Zr3TiSb4 (P-3m1)

This crystal was derived from Zr3TiAs4 (P3m1) by replacing As by Sb, then rearranging the Ti and Zr atoms into a pattern of space group P-3m1.

Method
We optimised the atoms and lattice with plane-wave r2SCAN in our DFT code, keeping the symmetry. We then ran the hybrid HSE06 (our DFT code) on the result. For comparison we relaxed it with PBEsol (our DFT code).

Computing times, on virtual CPUs of a shared AMD EPYC server
Method | k-points | One run
r2SCAN (our DFT code) | 9×9×1 | 56 s on 1 CPU
r2SCAN (VASP) | 9×9×1 | not given
PBEsol (our DFT code) | 9×9×1 | 38 s on 1 CPU
r2SCAN+SOC (our DFT code) | 9×9×1 | 91 s on 4 CPUs
mBEEF (VASP) | 9×9×1 | not given
HSE06 (our DFT code) | 9×9×1 | 68 s on 8 CPUs
One run is the wall time to compute the 16-atom cell from scratch, at fixed geometry with those k-points, plus any analysis of its bands, orbitals and charges, which differs between methods.

HSE06 tends to make a metal's bands too wide and its moments too large, so a GGA is often nearer to measurement. The density of states is a broadened average over interpolated bands, and can be 20% or more from the value at the Fermi level itself. The k-mesh alone can make changes of about 3% in the density of states, so its trend here is hardly resolved.

Properties
Method | Formation energy (eV/atom) | Volume per atom (Å³) | Density of states within 0.4 eV of E_F (states/eV per atom)
r2SCAN | −0.721 | 24.16 | 0.56
HSE06 | n/a | n/a | 0.43
PBEsol | −0.647 | 23.34 | 0.54

It has no band gap in r2SCAN, and the states at the Fermi level are mainly Zr d and Ti d. It has none in HSE06 either.

Stability
At 0 K, PBEsol finds no imaginary vibration at the zone centre, though the machine-learned potential MACE-MPA-0 finds a vibration that is very soft or unstable. In r2SCAN another ordering, of space group P3m1, lies 3 meV/atom lower.

Structure
{"space_group": "P-3m1 (No. 164)", "abc_angstrom": [4.083, 4.083, 26.781], "angles": [90, 90, 120], "sites": [["Ti", "2d", 0.3333, 0.6667, 0.0542], ["Zr", "2d", 0.6667, 0.3333, 0.4395], ["Sb", "2d", 0.6667, 0.3333, 0.1148], ["Sb", "2d", 0.3333, 0.6667, 0.3718], ["Sb", "2c", 0, 0, 0.2434], ["Sb", "1a", 0, 0, 0], ["Sb", "1b", 0, 0, 0.5], ["Zr", "2d", 0.6667, 0.3333, 0.3042], ["Zr", "2d", 0.3333, 0.6667, 0.1826]]}